Relaxed structures: Sn4Ge4SeTe7

One point defect at a time was put into Sn4Ge4SeTe7: Se-on-Ge antisite (site 1 of 4); Te-on-Ge antisite (site 2 of 4). The perfect cell has 32 atoms. Its lattice was held, and the atoms relaxed.

Sn4Ge4SeTe7 (P1), relaxed in r2SCAN:
32
Lattice="0 8.6139 0 0.6598 4.307 -7.4718 -15.0833 -2.1535 -0.079" pbc="T T T"
Te -8.708 6.46 -7.136
Te -8.708 10.767 -7.136
Ge -3.484 6.46 -6.598
Ge -3.484 10.767 -6.598
Te -12.449 4.307 -5.95
Te -12.449 8.614 -5.95
Sn -7.184 4.307 -5.685
Sn -7.184 8.614 -5.685
Te -1.157 4.307 -5.093
Te -1.157 8.614 -5.093
Ge -11.225 2.154 -4.551
Ge -11.225 6.461 -4.551
Te -5.093 2.153 -4.308
Te -5.093 6.46 -4.308
Ge 0.15 2.153 -3.773
Ge 0.15 6.459 -3.773
Te -8.994 4.307 -3.24
Te -8.994 8.614 -3.24
Sn -3.584 4.307 -2.84
Sn -3.584 8.614 -2.84
Se -12.757 2.154 -2.494
Se -12.757 6.461 -2.494
Ge -7.714 2.154 -1.903
Ge -7.714 6.461 -1.903
Te -1.52 2.153 -1.451
Te -1.52 6.46 -1.451
Sn -11.465 0 -1.12
Sn -11.465 4.307 -1.12
Te -5.442 0 -0.443
Te -5.442 4.307 -0.443
Sn -0.01 4.307 -0.007
Sn -0.01 8.614 -0.007

Sn4Ge4SeTe7 (P1), relaxed in PBEsol:
32
Lattice="0 8.552 0 0.6465 4.276 -7.4402 -14.2775 -2.138 -0.0343" pbc="T T T"
Te -8.326 6.413 -7.091
Te -8.326 10.689 -7.091
Ge -3.182 6.414 -6.537
Ge -3.182 10.69 -6.537
Te -11.775 4.278 -5.867
Te -11.775 8.554 -5.867
Sn -6.767 4.275 -5.644
Sn -6.767 8.551 -5.644
Te -1.133 4.276 -5.094
Te -1.133 8.552 -5.094
Ge -10.511 2.139 -4.483
Ge -10.511 6.415 -4.483
Te -4.878 2.137 -4.27
Te -4.878 6.413 -4.27
Ge 0.236 6.413 -3.747
Ge 0.236 10.689 -3.747
Te -8.527 4.278 -3.189
Te -8.527 8.554 -3.189
Sn -3.345 4.275 -2.815
Sn -3.345 8.551 -2.815
Se -12.201 2.137 -2.516
Se -12.201 6.413 -2.516
Ge -7.203 2.139 -1.835
Ge -7.203 6.415 -1.835
Te -1.48 2.138 -1.422
Te -1.48 6.414 -1.422
Sn -10.875 -0.001 -1.1
Sn -10.875 4.275 -1.1
Te -5.188 0.002 -0.43
Te -5.188 4.278 -0.43
Sn -14.216 2.138 -0.034
Sn -14.216 6.414 -0.034

A neutral Se-on-Ge antisite (site 1 of 4) in Sn4Ge4SeTe7 (P1), 32-atom cell, relaxed in r2SCAN:
32
Lattice="0 8.6139 0 0.6598 4.307 -7.4718 -15.0833 -2.1535 -0.079" pbc="T T T"
Sn 0.636 4.373 -7.427
Sn 0.641 8.537 -7.429
Te -8.645 6.482 -7.115
Te -8.675 10.749 -7.135
Ge -3.54 6.453 -6.715
Ge -3.223 10.773 -6.441
Te -12.442 4.309 -5.921
Te -12.48 8.616 -5.941
Sn -7.172 4.299 -5.669
Sn -7.14 8.623 -5.654
Te -1.47 4.14 -5.343
Te -1.464 8.766 -5.336
Ge -11.21 2.124 -4.493
Ge -11.188 6.512 -4.481
Te -5.108 6.447 -4.36
Te -5.006 2.15 -4.324
Ge -0.059 10.759 -3.984
Se 0.125 6.483 -3.484
Te -8.965 4.298 -3.235
Te -8.954 8.613 -3.237
Sn -3.608 4.329 -2.808
Sn -3.618 8.577 -2.813
Se -12.678 2.091 -2.42
Se -12.672 6.548 -2.418
Ge -7.676 6.448 -1.899
Ge -7.57 2.173 -1.811
Te -1.568 2.148 -1.508
Te -1.412 6.457 -1.501
Sn -11.356 0.007 -1.066
Sn -11.441 4.322 -1.101
Te -5.499 0.024 -0.521
Te -5.51 4.265 -0.537

A neutral Se-on-Ge antisite (site 1 of 4) in Sn4Ge4SeTe7 (P1), 32-atom cell, relaxed in PBEsol:
32
Lattice="0 8.552 0 0.6465 4.276 -7.4402 -14.2775 -2.138 -0.0343" pbc="T T T"
Sn -13.526 2.194 -7.434
Sn -13.538 6.362 -7.432
Te -8.306 6.443 -7.088
Te -8.319 10.663 -7.107
Ge -3.22 6.407 -6.623
Ge -3.008 10.699 -6.377
Te -11.791 8.545 -5.883
Te -11.801 4.272 -5.811
Sn -6.778 4.272 -5.64
Sn -6.753 8.557 -5.622
Te -1.335 4.143 -5.278
Te -1.343 8.667 -5.269
Ge -10.492 2.114 -4.41
Ge -10.449 6.474 -4.388
Te -4.856 2.137 -4.287
Te -4.887 6.397 -4.329
Ge 0.128 10.678 -3.861
Se 0.211 6.423 -3.559
Te -8.529 4.262 -3.207
Te -8.514 8.552 -3.188
Sn -3.341 4.29 -2.803
Sn -3.363 8.529 -2.804
Se -12.161 2.046 -2.456
Se -12.148 6.531 -2.454
Ge -7.186 6.406 -1.825
Ge -7.068 2.165 -1.724
Te -1.501 2.127 -1.471
Te -1.377 6.405 -1.514
Sn -10.822 0.006 -1.055
Sn -10.884 4.287 -1.106
Te -5.249 0.013 -0.509
Te -5.243 4.247 -0.519

A neutral Te-on-Ge antisite (site 2 of 4) in Sn4Ge4SeTe7 (P1), 32-atom cell, relaxed in r2SCAN:
32
Lattice="0 8.6139 0 0.6598 4.307 -7.4718 -15.0833 -2.1535 -0.079" pbc="T T T"
Sn 0.606 4.306 -7.396
Te -8.499 10.766 -7.342
Te -8.694 6.459 -7.174
Ge -3.45 6.446 -6.612
Ge -3.471 10.779 -6.596
Te -12.522 4.415 -5.938
Te -12.513 8.506 -5.933
Sn -7.111 4.288 -5.793
Sn -7.15 8.631 -5.759
Te -1.175 4.304 -5.012
Te -1.215 8.62 -4.995
Te -11.029 2.155 -4.881
Ge -11.211 6.458 -4.404
Te -5.103 2.154 -4.293
Te -5.059 6.458 -4.316
Ge 0.108 2.116 -3.685
Ge 0.103 6.499 -3.683
Te -8.965 4.302 -3.314
Te -8.982 8.618 -3.304
Sn -3.516 8.612 -2.93
Sn -3.597 4.308 -2.849
Se -12.803 6.458 -2.431
Se -13.122 2.159 -2.125
Ge -7.555 6.459 -2.053
Ge -7.709 2.156 -1.953
Te -1.557 2.146 -1.341
Te -1.563 6.469 -1.346
Sn -11.546 0.091 -1.098
Sn -11.534 4.219 -1.105
Te -5.409 -0.003 -0.46
Te -5.427 4.307 -0.445
Sn -15.026 2.156 -0.17

A neutral Te-on-Ge antisite (site 2 of 4) in Sn4Ge4SeTe7 (P1), 32-atom cell, relaxed in PBEsol:
32
Lattice="0 8.552 0 0.6465 4.276 -7.4402 -14.2775 -2.138 -0.0343" pbc="T T T"
Sn -13.612 2.139 -7.447
Te -8.152 10.692 -7.281
Te -8.329 6.41 -7.085
Ge -3.15 6.403 -6.532
Ge -3.177 10.703 -6.532
Te -11.874 4.365 -5.884
Te -11.867 8.461 -5.877
Sn -6.72 4.262 -5.698
Sn -6.758 8.569 -5.684
Te -1.149 4.264 -5.048
Te -1.163 8.548 -5.043
Te -10.296 2.15 -4.702
Ge -10.518 6.418 -4.424
Te -4.88 6.416 -4.287
Te -4.912 2.135 -4.238
Ge 0.204 2.107 -3.685
Ge 0.191 6.437 -3.694
Te -8.487 4.296 -3.198
Te -8.513 8.544 -3.193
Sn -3.29 8.551 -2.876
Sn -3.37 4.282 -2.83
Se -12.226 6.406 -2.481
Se -12.438 2.132 -2.239
Ge -7.016 6.43 -1.908
Ge -7.186 2.147 -1.836
Te -1.555 2.127 -1.346
Te -1.556 6.422 -1.348
Sn -10.896 0.036 -1.102
Sn -10.881 4.232 -1.107
Te -5.162 -0.003 -0.446
Te -5.184 4.27 -0.419
Sn -14.172 2.139 -0.121
